Relaxed structures: CaNiO2

In CaNiO2 at 4 GPa, every Ni atom was replaced by Fe or Co. Each began in the structure of CaNiO2, and the atoms and the lattice relaxed at 4 GPa within its symmetry.

CaFeO2 (P4/mmm), at 4 GPa, spin-polarized, relaxed in r2SCAN (VASP):
{"group": "P4/mmm", "cell": {"a": 3.849, "c": 3.112}, "sites": [["Ca", "1a", 0, 0, 0], ["Fe", "1d", 0.5, 0.5, 0.5], ["O", "2e", 0, 0.5, 0.5]]}

CaFeO2 (P4/mmm), at 4 GPa, spin-polarized, relaxed in PBEsol (VASP):
{"group": "P4/mmm", "cell": {"a": 3.762, "c": 3.112}, "sites": [["Ca", "1a", 0, 0, 0], ["Fe", "1d", 0.5, 0.5, 0.5], ["O", "2e", 0, 0.5, 0.5]]}

CaCoO2 (P4/mmm), at 4 GPa, spin-polarized, relaxed in r2SCAN (VASP):
{"group": "P4/mmm", "cell": {"a": 3.79, "c": 3.131}, "sites": [["Ca", "1a", 0, 0, 0], ["Co", "1d", 0.5, 0.5, 0.5], ["O", "2e", 0, 0.5, 0.5]]}

CaCoO2 (P4/mmm), at 4 GPa, spin-polarized, relaxed in PBEsol (VASP):
{"group": "P4/mmm", "cell": {"a": 3.718, "c": 3.132}, "sites": [["Ca", "1a", 0, 0, 0], ["Co", "1d", 0.5, 0.5, 0.5], ["O", "2e", 0, 0.5, 0.5]]}
